Relaxed structures: Pt3Pd3Ag3In2Ga

In Pt3Pd3Ag3In2Ga, every Ga atom was replaced by Al, Si or Cd. Each began in the structure of Pt3Pd3Ag3In2Ga, and the atoms and the lattice relaxed within its symmetry.

Pt3Pd3Ag3In2Ga (Cmm2), relaxed in MS-B86bl (VASP):
{"group": "Cmm2", "cell": {"a": 4.213, "b": 12.588, "c": 7.309}, "sites": [["Ag", "2b", 0, 0.5, 0.72], ["Ag", "4e", 0, 0.1684, 0.7199], ["Ga", "2b", 0, 0.5, 0.2244], ["In", "4e", 0, 0.1665, 0.2155], ["Pd", "2a", 0, 0, 0.984], ["Pd", "4e", 0, 0.3394, 0.9808], ["Pt", "2a", 0, 0, 0.4541], ["Pt", "4e", 0, 0.3383, 0.4565]]}

Pt3Pd3Ag3In2Ga (Cmm2), relaxed in HSEsol (our DFT code):
{"group": "Cmm2", "cell": {"a": 4.216, "b": 12.547, "c": 7.182}, "sites": [["Ag", "2b", 0, 0.5, 0.7211], ["Ag", "4e", 0, 0.1684, 0.721], ["Ga", "2b", 0, 0.5, 0.2225], ["In", "4e", 0, 0.1666, 0.2146], ["Pd", "2a", 0, 0, 0.9857], ["Pd", "4e", 0, 0.3394, 0.983], ["Pt", "2a", 0, 0, 0.4525], ["Pt", "4e", 0, 0.3383, 0.4543]]}

Pt3Pd3Ag3In2Ga (Cmm2), relaxed in HSE06 (our DFT code):
{"group": "Cmm2", "cell": {"a": 4.271, "b": 12.696, "c": 7.255}, "sites": [["Ag", "2b", 0, 0.5, 0.7208], ["Ag", "4e", 0, 0.1686, 0.7204], ["Ga", "2b", 0, 0.5, 0.2235], ["In", "4e", 0, 0.1668, 0.2151], ["Pd", "2a", 0, 0, 0.9874], ["Pd", "4e", 0, 0.3397, 0.9848], ["Pt", "2a", 0, 0, 0.4509], ["Pt", "4e", 0, 0.3388, 0.4523]]}

Pt3Pd3Ag3In2Ga (Cmm2), relaxed in LDA (SIESTA):
{"group": "Cmm2", "cell": {"a": 4.187, "b": 12.5, "c": 7.141}, "sites": [["Ag", "2b", 0, 0.5, 0.722], ["Ag", "4e", 0, 0.1686, 0.7222], ["Ga", "2b", 0, 0.5, 0.2196], ["In", "4e", 0, 0.1665, 0.2138], ["Pd", "2a", 0, 0, 0.9806], ["Pd", "4e", 0, 0.3395, 0.978], ["Pt", "2a", 0, 0, 0.4579], ["Pt", "4e", 0, 0.3382, 0.4598]]}

Pt3Pd3Ag3AlIn2 (Cmm2), relaxed in r2SCAN (our DFT code):
{"group": "Cmm2", "cell": {"a": 4.242, "b": 12.675, "c": 7.263}, "sites": [["Ag", "2b", 0, 0.5, 0.7211], ["Ag", "4e", 0, 0.1683, 0.721], ["Al", "2b", 0, 0.5, 0.2281], ["In", "4e", 0, 0.1667, 0.2138], ["Pd", "2a", 0, 0, 0.9867], ["Pd", "4e", 0, 0.3408, 0.9825], ["Pt", "2a", 0, 0, 0.4496], ["Pt", "4e", 0, 0.3391, 0.4537]]}

Pt3Pd3Ag3AlIn2 (Cmm2), relaxed in HSE06 (our DFT code):
{"group": "Cmm2", "cell": {"a": 4.289, "b": 12.808, "c": 7.15}, "sites": [["Ag", "2b", 0, 0.5, 0.721], ["Ag", "4e", 0, 0.1686, 0.7203], ["Al", "2b", 0, 0.5, 0.2269], ["In", "4e", 0, 0.1675, 0.2143], ["Pd", "2a", 0, 0, 0.9897], ["Pd", "4e", 0, 0.3415, 0.9858], ["Pt", "2a", 0, 0, 0.4478], ["Pt", "4e", 0, 0.3405, 0.4507]]}

Pt3Pd3Ag3CdIn2 (Cmm2), relaxed in MS-B86bl (VASP):
{"group": "Cmm2", "cell": {"a": 4.213, "b": 12.673, "c": 7.417}, "sites": [["Ag", "2b", 0, 0.5, 0.7199], ["Ag", "4e", 0, 0.1666, 0.72], ["Cd", "2b", 0, 0.5, 0.2162], ["In", "4e", 0, 0.1631, 0.2184], ["Pd", "2a", 0, 0, 0.969], ["Pd", "4e", 0, 0.3312, 0.9741], ["Pt", "2a", 0, 0, 0.4688], ["Pt", "4e", 0, 0.3318, 0.4644]]}

Pt3Pd3Ag3CdIn2 (Cmm2), relaxed in r2SCAN (our DFT code):
{"group": "Cmm2", "cell": {"a": 4.251, "b": 12.786, "c": 7.354}, "sites": [["Ag", "2b", 0, 0.5, 0.7209], ["Ag", "4e", 0, 0.1666, 0.7211], ["Cd", "2b", 0, 0.5, 0.2154], ["In", "4e", 0, 0.1632, 0.218], ["Pd", "2a", 0, 0, 0.9706], ["Pd", "4e", 0, 0.3311, 0.9756], ["Pt", "2a", 0, 0, 0.4666], ["Pt", "4e", 0, 0.3318, 0.4624]]}

Pt3Pd3Ag3CdIn2 (Cmm2), relaxed in HSEsol (our DFT code):
{"group": "Cmm2", "cell": {"a": 4.229, "b": 12.711, "c": 7.219}, "sites": [["Ag", "2b", 0, 0.5, 0.7209], ["Ag", "4e", 0, 0.1665, 0.7211], ["Cd", "2b", 0, 0.5, 0.2156], ["In", "4e", 0, 0.1632, 0.2175], ["Pd", "2a", 0, 0, 0.9714], ["Pd", "4e", 0, 0.3311, 0.9764], ["Pt", "2a", 0, 0, 0.466], ["Pt", "4e", 0, 0.3317, 0.4619]]}

Pt3Pd3Ag3CdIn2 (Cmm2), relaxed in HSE06 (our DFT code):
{"group": "Cmm2", "cell": {"a": 4.283, "b": 12.875, "c": 7.291}, "sites": [["Ag", "2b", 0, 0.5, 0.7202], ["Ag", "4e", 0, 0.1665, 0.7205], ["Cd", "2b", 0, 0.5, 0.2161], ["In", "4e", 0, 0.1631, 0.2181], ["Pd", "2a", 0, 0, 0.9726], ["Pd", "4e", 0, 0.3308, 0.9779], ["Pt", "2a", 0, 0, 0.4647], ["Pt", "4e", 0, 0.3314, 0.4605]]}

Pt3Pd3Ag3CdIn2 (Cmm2), relaxed in LDA (SIESTA):
{"group": "Cmm2", "cell": {"a": 4.208, "b": 12.63, "c": 7.174}, "sites": [["Ag", "2b", 0, 0.5, 0.7221], ["Ag", "4e", 0, 0.1668, 0.7221], ["Cd", "2b", 0, 0.5, 0.2148], ["In", "4e", 0, 0.1636, 0.2159], ["Pd", "2a", 0, 0, 0.9677], ["Pd", "4e", 0, 0.3319, 0.9716], ["Pt", "2a", 0, 0, 0.4703], ["Pt", "4e", 0, 0.3324, 0.4668]]}
